Relaxed structures: ScVO4

In ScVO4, one V atom in 6 was replaced by P or Y. All runs used one cell of 36 atoms, in which the atoms and the lattice relaxed.

P substituting for V in ScVO4 (I41/amd), 1 in 6, relaxed in HSE06:
{"group": "I-4m2", "cell": {"a": 6.75, "c": 18.139}, "sites": [["O", "8i", 0, 0.1913, 0.7739], ["O", "8i", 0, 0.1916, 0.4395], ["O", "8i", 0, 0.1917, 0.1068], ["O", "8i", 0, 0.3071, 0.6433], ["O", "8i", 0, 0.3077, 0.9754], ["O", "8i", 0, 0.3228, 0.3038], ["P", "2c", 0, 0.5, 0.25], ["Sc", "2a", 0, 0, 0], ["Sc", "2d", 0, 0.5, 0.75], ["Sc", "4e", 0, 0, 0.3295], ["Sc", "4f", 0, 0.5, 0.0857], ["V", "2b", 0, 0, 0.5], ["V", "4e", 0, 0, 0.1661], ["V", "4f", 0, 0.5, 0.5836]]}

P substituting for V in ScVO4 (I41/amd), 1 in 6, relaxed in PBEsol:
{"group": "I-4m2", "cell": {"a": 6.742, "c": 18.082}, "sites": [["O", "8i", 0, 0.193, 0.7736], ["O", "8i", 0, 0.193, 0.4389], ["O", "8i", 0, 0.1932, 0.1061], ["O", "8i", 0, 0.3054, 0.6439], ["O", "8i", 0, 0.3062, 0.9759], ["O", "8i", 0, 0.3215, 0.3044], ["P", "2c", 0, 0.5, 0.25], ["Sc", "2a", 0, 0, 0], ["Sc", "2d", 0, 0.5, 0.75], ["Sc", "4e", 0, 0, 0.3293], ["Sc", "4f", 0, 0.5, 0.0853], ["V", "2b", 0, 0, 0.5], ["V", "4e", 0, 0, 0.1659], ["V", "4f", 0, 0.5, 0.5838]]}

P substituting for V in ScVO4 (I41/amd), 1 in 6, relaxed in r2SCAN:
{"group": "I-4m2", "cell": {"a": 6.752, "c": 18.197}, "sites": [["O", "8i", 0, 0.1925, 0.7738], ["O", "8i", 0, 0.1925, 0.4392], ["O", "8i", 0, 0.1927, 0.1065], ["O", "8i", 0, 0.3059, 0.6436], ["O", "8i", 0, 0.3067, 0.9757], ["O", "8i", 0, 0.3222, 0.3037], ["P", "2c", 0, 0.5, 0.25], ["Sc", "2a", 0, 0, 0], ["Sc", "2d", 0, 0.5, 0.75], ["Sc", "4e", 0, 0, 0.3293], ["Sc", "4f", 0, 0.5, 0.0856], ["V", "2b", 0, 0, 0.5], ["V", "4e", 0, 0, 0.166], ["V", "4f", 0, 0.5, 0.5837]]}

Y substituting for V in ScVO4 (I41/amd), 1 in 6, relaxed in HSE06:
36
Lattice="0.0038 6.7031 0.0014 6.9864 0.0034 0.047 3.4274 3.3511 -9.3099" pbc="T T T"
V 6.627 6.707 -9.279
Sc 10.209 3.359 -9.111
O 8.057 3.361 -9.021
O 5.186 6.706 -8.503
O 5.491 3.347 -8.338
O 7.874 6.705 -8.083
Sc 3.055 6.693 -8.01
V 6.991 3.357 -7.69
O 3.292 4.699 -7.599
O 3.282 8.694 -7.614
O 7.048 4.625 -6.515
O 7.063 8.792 -6.516
Y 4.077 3.331 -6.232
Sc 7.222 6.708 -5.916
O 2.355 6.701 -5.825
O 5.058 6.724 -5.5
O 2.469 3.36 -4.841
Sc 7.524 3.36 -4.776
V 3.616 6.707 -4.648
O 5.425 3.364 -4.292
O 7.296 5.441 -4.094
O 7.304 7.981 -4.098
O 3.501 5.442 -3.518
O 3.487 7.976 -3.527
V 7.142 6.714 -2.967
O 5.268 3.329 -2.891
Sc 3.154 3.362 -2.949
O 1.088 3.353 -2.603
O 5.662 6.725 -2.169
O 1.332 6.711 -1.782
V 6.652 3.358 -1.676
Sc 3.556 6.71 -1.689
O 3.31 2.064 -1.094
O 3.311 4.652 -1.09
O 6.545 4.641 -0.659
O 6.549 2.094 -0.627

Y substituting for V in ScVO4 (I41/amd), 1 in 6, relaxed in PBEsol:
36
Lattice="0.0121 6.6716 0.0072 6.9612 0.0121 0.0539 3.4097 3.3316 -9.2713" pbc="T T T"
V 6.603 6.678 -9.231
Sc 10.208 3.342 -9.063
O 8.046 3.359 -8.993
O 5.145 6.675 -8.451
O 5.442 3.318 -8.351
Sc 3.042 6.64 -7.972
O 7.853 6.669 -8.024
V 6.953 3.348 -7.675
O 3.273 8.633 -7.564
O 3.304 4.661 -7.527
O 6.978 4.62 -6.484
O 7.03 8.747 -6.486
Y 4.096 3.268 -6.192
Sc 7.191 6.684 -5.893
O 2.336 6.658 -5.811
O 5.061 6.738 -5.485
O 2.46 3.358 -4.836
Sc 7.493 3.357 -4.765
V 3.604 6.678 -4.63
O 5.389 3.37 -4.247
O 7.273 5.411 -4.082
O 7.29 7.975 -4.086
O 3.439 1.288 -3.518
O 3.506 5.404 -3.488
V 7.118 6.697 -2.95
Sc 3.148 3.356 -2.941
O 5.251 3.246 -2.843
O 1.108 3.339 -2.592
O 5.62 6.717 -2.163
O 1.335 6.683 -1.753
Sc 3.545 6.686 -1.671
V 6.64 3.344 -1.645
O 3.301 2.048 -1.092
O 3.306 4.653 -1.082
O 6.537 2.074 -0.568
O 6.52 4.654 -0.631

Y substituting for V in ScVO4 (I41/amd), 1 in 6, relaxed in r2SCAN:
36
Lattice="0.0078 6.6954 0.0048 6.9744 0.0076 0.0553 3.4125 3.3446 -9.327" pbc="T T T"
V 6.619 6.701 -9.289
Sc 10.225 3.354 -9.115
O 8.061 3.364 -9.033
O 5.169 6.699 -8.496
O 5.463 3.339 -8.411
O 7.87 6.695 -8.084
Sc 3.054 6.675 -8.013
V 6.966 3.357 -7.72
O 3.299 4.686 -7.581
O 3.279 8.673 -7.607
O 6.984 4.628 -6.527
O 7.013 8.782 -6.527
Y 4.105 3.302 -6.234
Sc 7.185 6.704 -5.937
O 2.325 6.687 -5.838
O 5.046 6.742 -5.521
O 2.458 3.36 -4.871
Sc 7.502 3.362 -4.784
V 3.593 6.699 -4.657
O 5.387 3.368 -4.267
O 7.273 5.429 -4.104
O 7.286 7.991 -4.106
O 3.446 1.281 -3.535
O 3.492 5.425 -3.519
Sc 3.158 3.36 -2.969
V 7.121 6.713 -2.971
O 5.265 3.29 -2.85
O 1.108 3.352 -2.612
O 5.629 6.728 -2.174
O 1.329 6.704 -1.779
V 6.661 3.355 -1.653
Sc 3.543 6.706 -1.677
O 3.312 2.056 -1.093
O 3.317 4.661 -1.086
O 6.56 2.082 -0.587
O 6.546 4.655 -0.632
